Relaxed structures: Hf2Pd

One point defect at a time was put into Hf2Pd: Pd vacancy; Hf vacancy (6-fold site). The perfect cell has 24 atoms. Its lattice was held, and the atoms relaxed.

Hf2Pd (Fd-3m), relaxed in r2SCAN:
{"group": "Fd-3m", "origin": 2, "cell": {"a": 12.412}, "sites": [["Hf", "16c", 0, 0, 0], ["Hf", "48f", 0.061, 0.375, 0.875], ["Pd", "32e", 0.0305, 0.0305, 0.2195]]}

Hf2Pd (Fd-3m), relaxed in PBEsol:
{"group": "Fd-3m", "origin": 2, "cell": {"a": 12.292}, "sites": [["Hf", "16c", 0, 0, 0], ["Hf", "48f", 0.0614, 0.375, 0.875], ["Pd", "32e", 0.0327, 0.0327, 0.2173]]}

Hf2Pd (Fd-3m), relaxed in r2SCAN+SOC:
{"group": "Fd-3m", "origin": 2, "cell": {"a": 12.402}, "sites": [["Hf", "16c", 0, 0, 0], ["Hf", "48f", 0.0611, 0.375, 0.875], ["Pd", "32e", 0.0304, 0.0304, 0.2196]]}

A neutral Pd vacancy in Hf2Pd (Fd-3m), 24-atom cell, relaxed in r2SCAN:
{"group": "R3m", "cell": {"a": 8.777, "c": 21.499}, "sites": [["Hf", "3a", 0, 0, 0.3819], ["Hf", "9b", 0.0341, 0.5171, 0.8732], ["Hf", "9b", 0.0918, 0.5459, 0.4742], ["Hf", "9b", 0.0968, 0.5484, 0.7327], ["Hf", "9b", 0.2077, 0.4153, 0.6031], ["Hf", "9b", 0.2085, 0.4171, 0.3493], ["Pd", "3a", 0, 0, 0.5877], ["Pd", "9b", 0.0772, 0.5386, 0.1393], ["Pd", "9b", 0.2071, 0.4142, 0.9524]]}

A neutral Pd vacancy in Hf2Pd (Fd-3m), 24-atom cell, relaxed in PBEsol:
{"group": "R3m", "cell": {"a": 8.692, "c": 21.291}, "sites": [["Hf", "3a", 0, 0, 0.3821], ["Hf", "9b", 0.0359, 0.518, 0.8727], ["Hf", "9b", 0.0919, 0.5459, 0.4741], ["Hf", "9b", 0.0972, 0.5486, 0.7329], ["Hf", "9b", 0.207, 0.414, 0.6028], ["Hf", "9b", 0.2085, 0.417, 0.3491], ["Pd", "3a", 0, 0, 0.5842], ["Pd", "9b", 0.0843, 0.5422, 0.1411], ["Pd", "9b", 0.2091, 0.4182, 0.9526]]}

A neutral Pd vacancy in Hf2Pd (Fd-3m), 24-atom cell, relaxed in r2SCAN+SOC:
{"group": "R3m", "cell": {"a": 8.77, "c": 21.482}, "sites": [["Hf", "3a", 0, 0, 0.3815], ["Hf", "9b", 0.0332, 0.5166, 0.8732], ["Hf", "9b", 0.0917, 0.5459, 0.4745], ["Hf", "9b", 0.0964, 0.5482, 0.7325], ["Hf", "9b", 0.2076, 0.4152, 0.6032], ["Hf", "9b", 0.2086, 0.4172, 0.3496], ["Pd", "3a", 0, 0, 0.5878], ["Pd", "9b", 0.0778, 0.5389, 0.1391], ["Pd", "9b", 0.2071, 0.4142, 0.9522]]}

A neutral Hf vacancy (6-fold site) in Hf2Pd (Fd-3m), 24-atom cell, relaxed in r2SCAN:
{"group": "R-3m", "cell": {"a": 8.777, "c": 21.499}, "sites": [["Hf", "9d", 0, 0.5, 0.5], ["Hf", "18h", 0.0764, 0.5382, 0.3554], ["Hf", "18h", 0.0853, 0.5426, 0.1021], ["Pd", "6c", 0, 0, 0.218], ["Pd", "18h", 0.0845, 0.5423, 0.7575]]}

A neutral Hf vacancy (6-fold site) in Hf2Pd (Fd-3m), 24-atom cell, relaxed in PBEsol:
{"group": "R-3m", "cell": {"a": 8.692, "c": 21.291}, "sites": [["Hf", "9d", 0, 0.5, 0.5], ["Hf", "18h", 0.0749, 0.5374, 0.3551], ["Hf", "18h", 0.0844, 0.5422, 0.1038], ["Pd", "6c", 0, 0, 0.2178], ["Pd", "18h", 0.1041, 0.552, 0.7554]]}

A neutral Hf vacancy (6-fold site) in Hf2Pd (Fd-3m), 24-atom cell, relaxed in r2SCAN+SOC:
{"group": "R-3m", "cell": {"a": 8.77, "c": 21.482}, "sites": [["Hf", "9d", 0, 0.5, 0.5], ["Hf", "18h", 0.0764, 0.5382, 0.3553], ["Hf", "18h", 0.0854, 0.5427, 0.1022], ["Pd", "6c", 0, 0, 0.2182], ["Pd", "18h", 0.0841, 0.542, 0.7576]]}
